Relaxed structures: K4ZnAs2

One point defect at a time was put into K4ZnAs2: K vacancy (10-fold site); K interstitial; Li interstitial. The perfect cell has 28 atoms. Its lattice was held, and the atoms relaxed.

A neutral K vacancy (10-fold site) in K4ZnAs2 (R-3m), 28-atom cell, spin-polarized, relaxed in PBEsol (GPAW):
{"group": "R3m", "cell": {"a": 11.335, "c": 26.65}, "sites": [["As", "3a", 0, 0, 0.0799], ["As", "3a", 0, 0, 0.9088], ["As", "9b", 0.0003, 0.5001, 0.089], ["As", "9b", 0.1748, 0.3496, 0.2513], ["K", "3a", 0, 0, 0.3934], ["K", "3a", 0, 0, 0.6222], ["K", "3a", 0, 0, 0.7891], ["K", "9b", 0.0016, 0.5008, 0.2103], ["K", "9b", 0.0226, 0.5113, 0.7962], ["K", "9b", 0.1688, 0.3375, 0.7121], ["K", "9b", 0.179, 0.3581, 0.9389], ["Zn", "3a", 0, 0, 0.9942], ["Zn", "9b", 0.1673, 0.3345, 0.3367]]}

A neutral K interstitial in K4ZnAs2 (R-3m), 28-atom cell, relaxed in PBEsol (GPAW):
{"group": "C2", "cell": {"a": 18.933, "b": 11.335, "c": 11.034, "beta": 123.4}, "sites": [["As", "4c", 0.081, 0.5009, 0.402], ["As", "4c", 0.086, 0.0009, 0.414], ["As", "4c", 0.1605, 0.7423, 0.0809], ["As", "4c", 0.1605, 0.2594, 0.081], ["K", "2a", 0, 0.501, 0], ["K", "4c", 0.0427, 0.2399, 0.2182], ["K", "4c", 0.0428, 0.7619, 0.2183], ["K", "4c", 0.1145, 0.0008, 0.8839], ["K", "4c", 0.1327, 0.5008, 0.8673], ["K", "4c", 0.1346, 0.7517, 0.6145], ["K", "4c", 0.1347, 0.25, 0.6145], ["K", "4c", 0.208, 0.0009, 0.292], ["K", "4c", 0.2182, 0.5008, 0.3038], ["Zn", "2b", 0, 0.0009, 0.5], ["Zn", "2b", 0, 0.5008, 0.5], ["Zn", "4c", 0.25, 0.7508, 0]]}

A neutral Li interstitial in K4ZnAs2 (R-3m), 28-atom cell, spin-polarized, relaxed in PBEsol (GPAW):
29
Lattice="-5.6675 -3.2722 8.8832 5.6675 -3.2722 8.8832 0 6.5443 8.8832" pbc="T T T"
As -0.018 0.123 2.185
K -0.059 0.147 5.493
K -2.745 -1.683 7.482
K 0.182 3.388 7.482
K 2.933 -1.581 7.825
Zn -2.733 1.691 8.739
K 0.112 0.048 10.041
As -0.205 -3.416 10.974
As -2.695 1.669 11.022
As 2.954 2.055 10.974
K -2.847 -1.483 11.92
K -0.041 3.376 11.92
K 2.87 -1.544 12.093
K -2.822 -4.802 13.114
K 0.211 -3.215 14.334
K 2.988 1.594 14.334
K -2.686 1.664 14.438
As -2.731 -1.787 15.262
As 2.92 -1.573 15.341
As 0.28 3.428 15.262
K 0.084 0.064 16.09
Zn -2.691 -1.312 17.532
Zn -0.112 3.155 17.532
Zn -5.52 3.3 17.659
Li -2.112 1.332 18.836
K 0.04 -3.119 18.88
K 2.819 1.695 18.88
K 0.291 -0.055 20.987
As -0.003 0.115 24.229
